AgAuGa2S8 (P-1)

This crystal was derived from AuInTe4 (C2/m) by replacing 50% of the Au by Ag in an ordered pattern, then replacing In by Ga, then replacing Te by S.

How was it computed?
Our DFT code relaxed the cell in r2SCAN, with our DFT code's soft PAW datasets, plane waves to 500 eV, Gaussian smearing of 0.1 eV. That geometry also served for the hybrid HSE06 (our DFT code). A copy was also relaxed with PBEsol (our DFT code).

Computing times, on virtual CPUs of a shared AMD EPYC server
Method | k-points | One run
r2SCAN (our DFT code) | 5×5×4 | 87 s on 1 CPU
r2SCAN (VASP) | 5×5×4 | not given
PBEsol (our DFT code) | 5×5×4 | 50 s on 1 CPU
OFR2 (VASP) | 5×5×4 | not given
r2SCAN+SOC (our DFT code) | 5×5×4 | 1.7 min on 2 CPUs
HSE06 (our DFT code) | 5×5×4 | 97 s on 4 CPUs
One run is the wall time to compute the 12-atom cell from scratch, at fixed geometry with those k-points, plus any analysis of its bands, orbitals and charges, which differs between methods.

The formation energy's elemental references include the S8 molecule. HSE06 tends to make a metal's bands too wide and its moments too large, so a GGA is often nearer to measurement. The density of states is a broadened average over interpolated bands, and can be 20% or more from the value at the Fermi level itself.

Where are the atoms?
The crystal is triclinic (P-1). Its primitive cell in extended XYZ format, in Å:
12
Lattice="5.7558 -1.7063 0.1565 2.3668 1.5151 5.503 -3.5271 -4.0423 5.8252" pbc="T T T"
Ga 4.061 -0.096 2.83
Ga -1.764 -2.021 2.913
S 5.581 -1.889 2.542
S 2.171 -2.294 8.092
S -0.986 -2.345 8.943
S 2.424 -1.939 3.393
S 0.132 -4.303 6.125
S 0.257 -0.699 5.891
S 4.464 0.07 5.36
S 4.338 -3.535 5.594
Ag 0 0 0
Au 2.298 -2.117 5.742

What does the calculation predict?
Property | Method and value
Formation energy (eV/atom) | r2SCAN gives −0.208, PBEsol gives −0.193
Volume per atom (Å³) | r2SCAN gives 19.57, PBEsol gives 18.47
Density of states within 0.4 eV of E_F (states/eV per atom) | r2SCAN gives 0.35, HSE06 gives 0.25, PBEsol gives 0.36

It has no band gap in r2SCAN, and the states at the Fermi level are mainly S p. It has none in HSE06 either.

What is known of its stability?
At 0 K, the machine-learned potential MACE-MPA-0 finds no imaginary vibration in a supercell of 48 atoms.